Relaxed structures: PbCd3S4

Films of PbCd3S4 with (010) faces were cut to different thicknesses. Each has the bulk's composition, and bare surfaces. Indices refer to the conventional cell of the ordered crystal (Cm). The in-plane lattice was held at the bulk's, and all atoms relaxed.

PbCd3S4 (Cm), relaxed in HSE06:
{"group": "Cm", "cell": {"a": 15.098, "b": 4.258, "c": 6.97, "beta": 108.99}, "sites": [["Cd", "2a", 0.2321, 0, 0.9328], ["Cd", "2a", 0.2684, 0.5, 0.4391], ["Cd", "2a", 0.4866, 0, 0.8108], ["Pb", "2a", 0.0222, 0, 0.2792], ["S", "2a", 0.1676, 0.5, 0.0459], ["S", "2a", 0.2165, 0, 0.5638], ["S", "2a", 0.4108, 0, 0.0883], ["S", "2a", 0.4499, 0.5, 0.594]]}

The (010) surface of PbCd3S4 (Cm), 4.2 Å film, relaxed in HSE06:
16
Lattice="14.4202 0.2071 0 -1.0782 6.8831 0 0 0 15.1094" pbc="T T F"
Pb 6.409 5.833 6.013
S 3.686 5.994 6.289
S 10.861 5.981 6.35
S 8.203 1.423 6.588
S 0.804 1.349 6.757
Cd 13.202 6.154 7.097
Cd 3.171 0.751 7.231
Cd 10.58 0.928 7.307
Cd 2.831 4.266 7.802
Cd 9.842 4.296 7.878
Cd 6.531 2.609 8.013
S 7.475 4.894 8.352
S 0.454 4.76 8.522
S 4.19 2.436 8.759
S 11.435 2.656 8.821
Pb -0.262 2.288 9.096

The (010) surface of PbCd3S4 (Cm), 4.2 Å film, relaxed in PBEsol (doubtful: this method may have relaxed the cell to another structure than the given one):
16
Lattice="14.2159 0.0034 0 -1.1576 6.7097 0 0 0 15.1094" pbc="T T F"
Pb 6.2 5.765 5.927
S 10.644 5.649 6.226
S 3.524 5.653 6.273
S 8.116 1.549 6.651
S 0.947 1.529 6.925
Cd 12.881 5.952 7.071
Cd 2.583 3.733 7.514
Cd 9.679 3.732 7.508
Cd 3.149 0.376 7.601
Cd 10.27 0.38 7.595
Cd 6.352 2.596 8.038
S 7.476 4.885 8.185
S 0.429 4.902 8.458
S 11.211 2.3 8.837
S 4.114 2.293 8.883
Pb -0.329 2.409 9.182

The (010) surface of PbCd3S4 (Cm), 4.2 Å film, relaxed in r2SCAN (doubtful: this method may have relaxed the cell to another structure than the given one):
16
Lattice="14.3663 0.0579 0 -1.1442 6.798 0 0 0 15.1094" pbc="T T F"
Pb 6.292 5.873 5.913
S 10.779 5.765 6.234
S 3.609 5.753 6.312
S 8.196 1.573 6.654
S 0.948 1.537 6.932
Cd 13.039 6.094 7.064
Cd 2.629 3.812 7.534
Cd 9.785 3.83 7.509
Cd 3.174 0.402 7.6
Cd 10.385 0.442 7.575
Cd 6.428 2.666 8.046
S 7.56 4.965 8.178
S 0.441 4.943 8.455
S 11.364 2.382 8.798
S 4.168 2.337 8.875
Pb -0.319 2.445 9.197

The (010) surface of PbCd3S4 (Cm), 6.3 Å film, relaxed in HSE06:
24
Lattice="14.4202 0.2071 0 -1.0782 6.8831 0 0 0 17.2189" pbc="T T F"
Pb 6.369 5.612 6.102
S 1.048 1.436 6.248
S 7.947 1.314 6.412
S 3.68 5.55 6.386
S 10.696 5.999 6.438
Cd 13.068 6.525 6.834
Cd 3.261 0.583 6.855
Cd 10.354 1.087 6.874
S 4.397 2.075 8.609
Cd 6.983 2.149 8.609
Pb -0.179 2.555 8.609
S 11.217 2.671 8.609
Cd 3.666 4.488 8.609
S 7.294 4.767 8.609
Cd 9.932 4.86 8.609
S 0.172 5.252 8.609
Cd 10.354 1.087 10.345
Cd 3.261 0.583 10.364
Cd 13.068 6.525 10.385
S 7.947 1.314 10.807
S 3.68 5.55 10.833
S 10.696 5.999 10.781
S 1.048 1.436 10.971
Pb 6.369 5.612 11.117

The (010) surface of PbCd3S4 (Cm), 6.3 Å film, relaxed in PBEsol:
24
Lattice="14.2159 0.0034 0 -1.1576 6.7097 0 0 0 17.2189" pbc="T T F"
Pb 6.17 5.325 6.111
S 1.062 1.502 6.244
S 7.828 1.209 6.391
S 3.484 5.239 6.376
S 10.44 5.647 6.416
Cd 3.143 0.41 6.933
Cd 10.19 0.884 6.909
Cd 12.741 6.286 6.859
S 4.365 1.879 8.609
Cd 6.901 1.938 8.609
S 11.101 2.456 8.609
Pb -0.124 2.582 8.609
Cd 3.616 4.26 8.609
S 7.12 4.549 8.609
Cd 9.727 4.577 8.609
S 0.155 5.308 8.609
Cd 3.143 0.41 10.286
Cd 10.19 0.884 10.31
Cd 12.741 6.286 10.36
S 7.828 1.209 10.828
S 3.484 5.239 10.843
S 10.44 5.647 10.803
S 1.062 1.502 10.975
Pb 6.17 5.325 11.108

The (010) surface of PbCd3S4 (Cm), 6.3 Å film, relaxed in r2SCAN:
24
Lattice="14.3663 0.0579 0 -1.1442 6.798 0 0 0 17.2189" pbc="T T F"
Pb 6.271 5.429 6.084
S 1.063 1.495 6.227
S 7.909 1.232 6.39
S 3.577 5.363 6.37
S 10.581 5.785 6.417
Cd 12.92 6.388 6.836
Cd 3.196 0.458 6.887
Cd 10.3 0.951 6.885
S 4.388 1.94 8.609
Cd 6.953 2.006 8.609
S 11.206 2.529 8.609
Pb -0.136 2.597 8.609
Cd 3.639 4.343 8.609
S 7.208 4.638 8.609
Cd 9.839 4.675 8.609
S 0.167 5.325 8.609
Cd 3.196 0.458 10.331
Cd 10.3 0.951 10.334
Cd 12.92 6.388 10.383
S 7.909 1.232 10.829
S 3.577 5.363 10.849
S 10.581 5.785 10.802
S 1.063 1.495 10.992
Pb 6.271 5.429 11.135

The (010) surface of PbCd3S4 (Cm), 8.4 Å film, relaxed in HSE06:
32
Lattice="14.4202 0.2071 0 -1.0782 6.8831 0 0 0 19.3283" pbc="T T F"
Pb 6.288 5.641 6.038
S 1.101 1.287 6.209
S 7.938 1.303 6.44
S 3.63 5.749 6.363
S 10.833 5.988 6.38
Cd 13.252 6.311 6.812
Cd 3.387 0.857 6.957
Cd 10.326 0.93 6.965
S 7.488 4.855 8.435
Cd 6.957 2.337 8.543
Pb 14.011 2.37 8.487
Cd 2.941 4.62 8.468
S 0.216 4.79 8.54
Cd 10.068 4.816 8.481
S 4.3 2.429 8.702
S 11.095 2.54 8.69
S 3.346 5.878 10.638
S 10.971 5.974 10.626
Cd 3.397 1.271 10.847
S 7.965 1.452 10.789
Cd -0.792 5.675 10.785
Pb 6.262 5.707 10.841
S 0.817 1.31 10.893
Cd 10.69 1.282 10.861
Cd 2.577 4.268 12.364
Cd 10.058 4.402 12.371
Cd 6.581 2.766 12.516
S 4.162 2.443 12.949
S 0.189 4.641 12.889
S 11.379 2.411 12.965
S 7.772 4.833 13.119
Pb 14.038 2.303 13.29

The (010) surface of PbCd3S4 (Cm), 8.4 Å film, relaxed in PBEsol:
32
Lattice="14.2159 0.0034 0 -1.1576 6.7097 0 0 0 19.3283" pbc="T T F"
Pb 6.104 5.379 6.051
S 1.113 1.303 6.213
S 3.444 5.495 6.302
S 10.58 5.649 6.341
S 7.813 1.222 6.431
Cd 12.97 5.973 6.826
Cd 10.148 0.711 7.019
Cd 3.346 0.764 6.995
Cd 2.805 4.438 8.436
S 7.338 4.692 8.443
Pb 13.755 2.035 8.5
Cd 9.889 4.569 8.492
S 0.131 4.656 8.532
Cd 6.871 2.173 8.561
S 4.253 2.33 8.717
S 10.898 2.317 8.736
S 3.211 5.67 10.592
S 10.782 5.686 10.612
Cd 3.36 1.213 10.837
S 7.818 1.303 10.796
Pb 6.068 5.388 10.828
Cd -0.815 5.526 10.767
Cd 10.492 1.085 10.892
S 0.809 1.336 10.885
Cd 2.461 4.064 12.309
Cd 9.875 4.12 12.333
Cd 6.441 2.616 12.502
S 0.126 4.575 12.897
S 11.131 2.142 13.026
S 4.051 2.293 12.987
S 7.642 4.66 13.115
Pb 13.791 2.026 13.277

The (010) surface of PbCd3S4 (Cm), 8.4 Å film, relaxed in r2SCAN:
32
Lattice="14.3663 0.0579 0 -1.1442 6.798 0 0 0 19.3283" pbc="T T F"
Pb 6.196 5.477 6.022
S 1.13 1.305 6.213
S 3.532 5.603 6.319
S 10.726 5.796 6.334
S 7.89 1.243 6.405
Cd 13.145 6.092 6.795
Cd 3.396 0.802 6.977
Cd 10.258 0.787 6.978
Cd 2.837 4.5 8.436
S 7.432 4.771 8.436
Pb 13.897 2.12 8.496
Cd 6.949 2.232 8.543
S 0.139 4.696 8.528
Cd 10.01 4.675 8.478
S 4.305 2.383 8.712
S 11 2.393 8.724
S 3.245 5.763 10.604
S 10.917 5.811 10.616
Cd 3.399 1.247 10.85
S 7.894 1.326 10.8
Pb 6.142 5.49 10.832
Cd -0.806 5.602 10.786
Cd 10.593 1.13 10.893
S 0.821 1.343 10.892
Cd 2.503 4.158 12.351
Cd 10.007 4.23 12.352
Cd 6.534 2.665 12.534
S 0.135 4.613 12.923
S 11.288 2.233 13.009
S 4.115 2.368 12.994
S 7.741 4.733 13.115
Pb 13.952 2.107 13.306

The (010) surface of PbCd3S4 (Cm), 10.5 Å film, relaxed in HSE06:
40
Lattice="14.4202 0.2071 0 -1.0782 6.8831 0 0 0 21.4377" pbc="T T F"
Pb 6.288 5.587 5.998
S 1.126 1.299 6.147
S 7.944 1.255 6.371
S 3.631 5.712 6.415
S 10.845 6.008 6.415
Cd 13.267 6.334 6.77
Cd 3.403 0.85 6.904
Cd 10.332 0.965 6.909
Pb 14.01 2.367 8.411
S 7.517 4.798 8.355
Cd 7.002 2.288 8.489
Cd 2.883 4.594 8.509
S 0.168 4.792 8.534
S 4.354 2.447 8.607
S 11.088 2.588 8.635
Cd 10.086 4.883 8.561
S 7.856 1.245 10.719
Cd 3.55 1.284 10.719
Cd 10.474 1.319 10.719
S 0.985 1.366 10.719
Pb 6.108 5.471 10.719
Cd -0.839 5.795 10.719
S 3.229 5.773 10.719
S 10.904 6.062 10.719
S 4.354 2.447 12.831
S 11.088 2.588 12.803
Cd 7.002 2.288 12.949
Cd 2.883 4.594 12.929
S 0.168 4.792 12.904
Cd 10.086 4.883 12.877
Pb 14.01 2.367 13.026
S 7.517 4.798 13.083
Cd 3.403 0.85 14.533
Cd 10.332 0.965 14.529
Cd 13.267 6.334 14.667
S 3.631 5.712 15.023
S 10.845 6.008 15.023
S 7.944 1.255 15.067
S 1.126 1.299 15.29
Pb 6.288 5.587 15.439

The (010) surface of PbCd3S4 (Cm), 10.5 Å film, relaxed in PBEsol:
40
Lattice="14.2159 0.0034 0 -1.1576 6.7097 0 0 0 21.4377" pbc="T T F"
Pb 6.097 5.297 6.062
S 1.122 1.33 6.212
S 7.813 1.154 6.353
S 3.437 5.47 6.393
S 10.584 5.673 6.382
Cd 12.977 5.991 6.801
Cd 10.162 0.772 6.943
Cd 3.357 0.777 6.98
S 7.373 4.63 8.415
Pb 13.739 2.005 8.483
Cd 6.958 2.11 8.511
Cd 2.716 4.405 8.501
S 0.061 4.635 8.533
S 4.34 2.382 8.62
Cd 9.914 4.679 8.598
S 10.88 2.395 8.662
S 7.686 1.017 10.719
Cd 10.255 1.127 10.719
Cd 3.587 1.238 10.719
S 1.05 1.396 10.719
Pb 5.846 5.051 10.719
S 3.019 5.539 10.719
Cd -0.817 5.658 10.719
S 10.744 5.824 10.719
S 4.34 2.382 12.818
S 10.88 2.395 12.775
Cd 9.914 4.679 12.84
Cd 6.958 2.11 12.927
Cd 2.716 4.405 12.937
S 0.061 4.635 12.905
Pb 13.739 2.005 12.955
S 7.373 4.63 13.023
Cd 3.357 0.777 14.458
Cd 10.162 0.772 14.495
Cd 12.977 5.991 14.637
S 3.437 5.47 15.044
S 7.813 1.154 15.084
S 10.584 5.673 15.056
S 1.122 1.33 15.226
Pb 6.097 5.297 15.376

The (010) surface of PbCd3S4 (Cm), 10.5 Å film, relaxed in r2SCAN:
40
Lattice="14.3663 0.0579 0 -1.1442 6.798 0 0 0 21.4377" pbc="T T F"
Pb 6.19 5.407 6.013
S 1.135 1.326 6.184
S 7.892 1.185 6.322
S 3.527 5.573 6.396
S 10.73 5.813 6.368
Cd 13.15 6.109 6.754
Cd 3.399 0.803 6.939
Cd 10.266 0.834 6.897
S 7.468 4.719 8.386
Pb 13.895 2.102 8.456
Cd 7.021 2.182 8.481
Cd 2.768 4.466 8.493
S 0.08 4.687 8.513
S 4.38 2.415 8.603
S 10.989 2.459 8.641
Cd 10.035 4.77 8.577
S 7.77 1.095 10.719
Cd 10.371 1.183 10.719
Cd 3.614 1.259 10.719
S 1.048 1.393 10.719
Pb 5.955 5.213 10.719
S 3.082 5.63 10.719
Cd -0.813 5.722 10.719
S 10.87 5.936 10.719
S 4.38 2.415 12.835
S 10.989 2.459 12.797
Cd 2.768 4.466 12.944
S 0.08 4.687 12.924
Cd 10.035 4.77 12.861
Pb 13.895 2.102 12.982
Cd 7.021 2.182 12.957
S 7.468 4.719 13.052
Cd 3.399 0.803 14.499
Cd 10.266 0.834 14.541
Cd 13.15 6.109 14.684
S 3.527 5.573 15.042
S 7.892 1.185 15.116
S 10.73 5.813 15.07
S 1.135 1.326 15.254
Pb 6.19 5.407 15.425
